Relaxed structures: Mg2SiO4

The crystal structure of Mg2SiO4 was changed from I4/mmm to P63mc or P-3m1. The composition was held, and the atoms and the lattice relaxed within each structure's symmetry.

Mg2SiO4 (P63mc), unstable to distortion according to a learned potential, relaxed in PBE (Quantum ESPRESSO):
{"group": "P6_3mc", "cell": {"a": 5.542, "c": 5.785}, "sites": [["Mg", "2a", 0, 0, 0.0091], ["Mg", "2b", "1/3", "2/3", 0.9285], ["O", "2b", "1/3", "2/3", 0.6156], ["O", "6c", 0.1741, 0.3482, 0.2318], ["Si", "2b", "1/3", "2/3", 0.3475]]}

Mg2SiO4 (P-3m1), unstable to distortion according to a learned potential, relaxed in PBE (Quantum ESPRESSO):
{"group": "P-3m1", "cell": {"a": 5.385, "c": 6.031}, "sites": [["Mg", "1a", 0, 0, 0], ["Mg", "1b", 0, 0, 0.5], ["Mg", "2d", "1/3", "2/3", 0.6163], ["O", "2d", "1/3", "2/3", 0.923], ["O", "6i", 0.1727, 0.3453, 0.2991], ["Si", "2d", "1/3", "2/3", 0.1838]]}
